Relaxed structures: CdGeAs2

In CdGeAs2, every Ge atom was replaced by Si, Sn or Pb. Each began in the structure of CdGeAs2, and the atoms and the lattice relaxed within its symmetry.

CdSiAs2 (Aem2), relaxed in PBEsol (VASP):
{"group": "Aem2", "cell": {"a": 8.284, "b": 8.201, "c": 11.303}, "sites": [["As", "4c", 0.0075, 0.25, 0.6126], ["As", "4c", 0.4699, 0.25, 0.6427], ["As", "8d", 0.2356, 0.0181, 0.8746], ["Cd", "4b", 0.5, 0, 0.0062], ["Cd", "4c", 0.2533, 0.25, 0.25], ["Si", "4a", 0, 0, 0.4899], ["Si", "4c", 0.2324, 0.25, 0.7494]]}

CdSiAs2 (Aem2), relaxed in LDA (CP2K):
{"group": "Aem2", "cell": {"a": 8.204, "b": 8.142, "c": 11.226}, "sites": [["As", "4c", 0.028, 0.25, 0.8574], ["As", "4c", 0.4918, 0.25, 0.8874], ["As", "8d", 0.2637, 0.0178, 0.6254], ["Cd", "4a", 0, 0, 0.4935], ["Cd", "4c", 0.2487, 0.25, 0.2497], ["Si", "4b", 0.5, 0, 0.0103], ["Si", "4c", 0.2662, 0.25, 0.7507]]}

CdSnAs2 (Aem2), relaxed in r2SCAN (VASP):
{"group": "Aem2", "cell": {"a": 8.678, "b": 8.681, "c": 12.13}, "sites": [["As", "4c", 0.0074, 0.25, 0.8716], ["As", "4c", 0.4969, 0.25, 0.3778], ["As", "8d", 0.2472, 0.0028, 0.6253], ["Cd", "4a", 0, 0, 0.4902], ["Cd", "4c", 0.2411, 0.25, 0.2495], ["Sn", "4b", 0.5, 0, 0.0095], ["Sn", "4c", 0.2505, 0.25, 0.7508]]}

CdSnAs2 (Aem2), relaxed in PBEsol (VASP):
{"group": "Aem2", "cell": {"a": 8.624, "b": 8.641, "c": 12.091}, "sites": [["As", "4c", 0.0043, 0.25, 0.8725], ["As", "4c", 0.4965, 0.25, 0.3772], ["As", "8d", 0.245, 0.0012, 0.6253], ["Cd", "4a", 0, 0, 0.4902], ["Cd", "4c", 0.2433, 0.25, 0.2493], ["Sn", "4b", 0.5, 0, 0.0094], ["Sn", "4c", 0.2493, 0.25, 0.7508]]}

CdSnAs2 (Aem2), relaxed in LDA (CP2K):
{"group": "Aem2", "cell": {"a": 8.533, "b": 8.551, "c": 11.961}, "sites": [["As", "4c", 0.0028, 0.25, 0.1225], ["As", "4c", 0.4953, 0.25, 0.6281], ["As", "8d", 0.2545, 0.0018, 0.8747], ["Cd", "4b", 0.5, 0, 0.0097], ["Cd", "4c", 0.2559, 0.25, 0.2507], ["Sn", "4a", 0, 0, 0.4904], ["Sn", "4c", 0.2506, 0.25, 0.7492]]}

CdPbAs2 (Aem2), relaxed in PBEsol (VASP):
{"group": "Aem2", "cell": {"a": 8.748, "b": 8.766, "c": 12.363}, "sites": [["As", "4c", 0.0081, 0.25, 0.3773], ["As", "4c", 0.4955, 0.25, 0.3729], ["As", "8d", 0.2377, 0.0056, 0.125], ["Cd", "4a", 0, 0, 0.4904], ["Cd", "4c", 0.2465, 0.25, 0.2498], ["Pb", "4b", 0.5, 0, 0.0087], ["Pb", "4c", 0.2403, 0.25, 0.751]]}

CdPbAs2 (Aem2), relaxed in LDA (CP2K):
{"group": "Aem2", "cell": {"a": 8.622, "b": 8.647, "c": 12.166}, "sites": [["As", "4c", 0.0036, 0.25, 0.1257], ["As", "4c", 0.4954, 0.25, 0.1245], ["As", "8d", 0.2599, 0.0033, 0.3749], ["Cd", "4b", 0.5, 0, 0.0094], ["Cd", "4c", 0.2533, 0.25, 0.2504], ["Pb", "4a", 0, 0, 0.4912], ["Pb", "4c", 0.257, 0.25, 0.7491]]}

CdSiAs2 (Aem2), held on the lattice of CdGeAs2, relaxed in r2SCAN (VASP):
{"group": "Aem2", "cell": {"a": 8.43, "b": 8.382, "c": 11.556}, "sites": [["As", "4c", 0.0076, 0.25, 0.6119], ["As", "4c", 0.4657, 0.25, 0.6437], ["As", "8d", 0.2334, 0.0201, 0.8739], ["Cd", "4b", 0.5, 0, 0.0088], ["Cd", "4c", 0.2569, 0.25, 0.2507], ["Si", "4a", 0, 0, 0.4876], ["Si", "4c", 0.2313, 0.25, 0.7495]]}

CdSiAs2 (Aem2), held on the lattice of CdGeAs2, relaxed in PBEsol (VASP):
{"group": "Aem2", "cell": {"a": 8.38, "b": 8.355, "c": 11.534}, "sites": [["As", "4c", 0.008, 0.25, 0.612], ["As", "4c", 0.4704, 0.25, 0.6429], ["As", "8d", 0.2356, 0.0187, 0.8741], ["Cd", "4b", 0.5, 0, 0.0082], ["Cd", "4c", 0.2529, 0.25, 0.2509], ["Si", "4a", 0, 0, 0.4887], ["Si", "4c", 0.233, 0.25, 0.7492]]}

CdSiAs2 (Aem2), held on the lattice of CdGeAs2, relaxed in LDA (CP2K):
{"group": "Aem2", "cell": {"a": 8.293, "b": 8.277, "c": 11.427}, "sites": [["As", "4c", 0.0083, 0.25, 0.6123], ["As", "4c", 0.4722, 0.25, 0.6425], ["As", "8d", 0.2364, 0.0181, 0.8741], ["Cd", "4b", 0.5, 0, 0.008], ["Cd", "4c", 0.2514, 0.25, 0.2509], ["Si", "4a", 0, 0, 0.4888], ["Si", "4c", 0.2343, 0.25, 0.7493]]}
